Relaxed structures: Co2Al3

In Co2Al3, every Co atom was replaced by Ni or Ir. Each began in the structure of Co2Al3, and the atoms and the lattice relaxed within its symmetry.

Co2Al3 (I4/mmm), spin-polarized, relaxed in r2SCAN (VASP):
{"group": "I4/mmm", "cell": {"a": 2.924, "c": 14.203}, "sites": [["Al", "2a", 0, 0, 0], ["Al", "4e", 0, 0, 0.1888], ["Co", "4e", 0, 0, 0.3984]]}

Co2Al3 (I4/mmm), spin-polarized, relaxed in WC (Quantum ESPRESSO):
{"group": "I4/mmm", "cell": {"a": 2.933, "c": 14.059}, "sites": [["Al", "2a", 0, 0, 0], ["Al", "4e", 0, 0, 0.1891], ["Co", "4e", 0, 0, 0.3986]]}

Co2Al3 (I4/mmm), spin-polarized, relaxed in revTPSS (VASP):
{"group": "I4/mmm", "cell": {"a": 2.927, "c": 14.133}, "sites": [["Al", "2a", 0, 0, 0], ["Al", "4e", 0, 0, 0.189], ["Co", "4e", 0, 0, 0.3989]]}

Ni2Al3 (I4/mmm), relaxed in r2SCAN (VASP):
{"group": "I4/mmm", "cell": {"a": 2.965, "c": 14.14}, "sites": [["Al", "2a", 0, 0, 0], ["Al", "4e", 0, 0, 0.1898], ["Ni", "4e", 0, 0, 0.3976]]}

Ni2Al3 (I4/mmm), relaxed in PBEsol (VASP):
{"group": "I4/mmm", "cell": {"a": 2.97, "c": 14.153}, "sites": [["Al", "2a", 0, 0, 0], ["Al", "4e", 0, 0, 0.1895], ["Ni", "4e", 0, 0, 0.3979]]}

Ni2Al3 (I4/mmm), relaxed in WC (Quantum ESPRESSO):
{"group": "I4/mmm", "cell": {"a": 2.98, "c": 14.079}, "sites": [["Al", "2a", 0, 0, 0], ["Al", "4e", 0, 0, 0.1898], ["Ni", "4e", 0, 0, 0.3976]]}

Ni2Al3 (I4/mmm), relaxed in TM (VASP):
{"group": "I4/mmm", "cell": {"a": 2.964, "c": 14.075}, "sites": [["Al", "2a", 0, 0, 0], ["Al", "4e", 0, 0, 0.1903], ["Ni", "4e", 0, 0, 0.398]]}

Ir2Al3 (I4/mmm), unstable to distortion according to a learned potential, relaxed in WC (Quantum ESPRESSO):
{"group": "I4/mmm", "cell": {"a": 3.166, "c": 13.896}, "sites": [["Al", "2a", 0, 0, 0], ["Al", "4e", 0, 0, 0.1962], ["Ir", "4e", 0, 0, 0.3931]]}

Ir2Al3 (I4/mmm), unstable to distortion according to a learned potential, relaxed in revTPSS (VASP):
{"group": "I4/mmm", "cell": {"a": 3.155, "c": 13.914}, "sites": [["Al", "2a", 0, 0, 0], ["Al", "4e", 0, 0, 0.1962], ["Ir", "4e", 0, 0, 0.3935]]}

Ir2Al3 (I4/mmm), unstable to distortion according to a learned potential, relaxed in TM (VASP):
{"group": "I4/mmm", "cell": {"a": 3.147, "c": 13.894}, "sites": [["Al", "2a", 0, 0, 0], ["Al", "4e", 0, 0, 0.1964], ["Ir", "4e", 0, 0, 0.3936]]}

Ir2Al3 (I4/mmm), held on the lattice of Co2Al3, relaxed in r2SCAN (VASP):
{"group": "I4/mmm", "cell": {"a": 2.924, "c": 14.201}, "sites": [["Al", "2a", 0, 0, 0], ["Al", "4e", 0, 0, 0.1978], ["Ir", "4e", 0, 0, 0.3958]]}

Ir2Al3 (I4/mmm), held on the lattice of Co2Al3, relaxed in PBEsol (VASP):
{"group": "I4/mmm", "cell": {"a": 2.929, "c": 14.113}, "sites": [["Al", "2a", 0, 0, 0], ["Al", "4e", 0, 0, 0.1977], ["Ir", "4e", 0, 0, 0.3957]]}

Ir2Al3 (I4/mmm), held on the lattice of Co2Al3, relaxed in WC (Quantum ESPRESSO):
{"group": "I4/mmm", "cell": {"a": 2.933, "c": 14.059}, "sites": [["Al", "2a", 0, 0, 0], ["Al", "4e", 0, 0, 0.1979], ["Ir", "4e", 0, 0, 0.3954]]}

Ir2Al3 (I4/mmm), held on the lattice of Co2Al3, relaxed in TM (VASP):
{"group": "I4/mmm", "cell": {"a": 2.926, "c": 14.067}, "sites": [["Al", "2a", 0, 0, 0], ["Al", "4e", 0, 0, 0.1982], ["Ir", "4e", 0, 0, 0.3958]]}
